Cubic InTiO3 from first principles

This crystal was derived from YAlO3 (Pm-3m; itself made from LaAlO3 by substitution) by replacing Y by La, then replacing Al by Ti, then replacing La by In.

How was it computed?
We optimised the atoms and lattice with plane-wave PBE in VASP, keeping the symmetry. For comparison we relaxed it with the machine-learned potential MACE-MPA-0, r2SCAN (our DFT code) and PBEsol (Quantum ESPRESSO).

Computing times, on virtual CPUs of a shared Intel Xeon (Granite Rapids) server
Method | k-points | One run
PBE (VASP) | 10×10×10 | not given
PBEsol (Quantum ESPRESSO) | 10×10×10 | 2 min on 1 CPU
r2SCAN (our DFT code) | 10×10×10 | not given
MACE-MPA-0 | n/a | under 1 s on 1 CPU
One run is the wall time to compute the 5-atom cell from scratch, at fixed geometry with those k-points, plus any analysis of its bands, orbitals and charges, which differs between methods.

A machine-learned potential finds that this structure, once disturbed, distorts and gains at least 118 meV per atom. The density of states is a broadened average over interpolated bands, and can be 20% or more from the value at the Fermi level itself.

Where are the atoms?
The crystal is cubic, Pm-3m (No. 221), with a = 3.919 Å. Its sites are O 3d (0, 0, 1/2); Ti 1a (0, 0, 0); In 1b (1/2, 1/2, 1/2).

What does the calculation predict?
Property | Method and value
Formation energy (eV/atom) | PBE gives −2.074, MACE-MPA-0 gives −2.204, r2SCAN gives −2.277
Volume per atom (Å³) | PBE gives 12.04, MACE-MPA-0 gives 12.22, r2SCAN gives 11.69, PBEsol gives 11.59
Bulk modulus (GPa) | PBE gives 173, MACE-MPA-0 gives 215, r2SCAN gives 195
Density of states at E_F (states/eV per atom) | PBE gives 0.28, r2SCAN gives 0.26, PBEsol gives 0.26
Shear modulus (GPa) | PBE gives 68, MACE-MPA-0 gives 70, r2SCAN gives 77
Debye temperature from elasticity (K) | PBE gives 499, MACE-MPA-0 gives 507, r2SCAN gives 528

It has no band gap in PBE, and the states at the Fermi level are mainly In s and O p.

What is known of its stability?
At 0 K, PBE finds it unstable, with imaginary vibration at the zone centre (down to 182i cm⁻¹).